Relaxed structures: WS2

Shear strain was applied to WS2 between [1-100] and [11-20]. The strain is the decrease of the right angle between them, in hundredths of a radian. Only the atoms relaxed in the strained cells.

WS2 (R3m), +1.5% shear strain between [1-100] and [11-20], relaxed in rev-vdW-DF2 (Quantum ESPRESSO):
3
Lattice="2.7605 1.6075 0 -2.7367 1.5663 0 0.9043 -1.58 6.1795" pbc="T T T"
W 2.761 1.604 0.012
S -0.904 1.582 1.589
S 0 0.001 4.616

WS2 (R3m), +3% shear strain between [1-100] and [11-20], relaxed in rev-vdW-DF2 (Quantum ESPRESSO):
3
Lattice="2.7724 1.6281 0 -2.7248 1.5457 0 0.8924 -1.5731 6.1795" pbc="T T T"
W 0.048 3.167 0.012
S -0.893 1.577 1.589
S 0 0.003 4.616

WS2 (R3m), +4.5% shear strain between [1-100] and [11-20], relaxed in rev-vdW-DF2 (Quantum ESPRESSO):
3
Lattice="2.7843 1.6487 0 -2.7129 1.525 0 0.8805 -1.5663 6.1795" pbc="T T T"
W 0.072 3.164 0.012
S -0.881 1.572 1.589
S 0 0.004 4.616
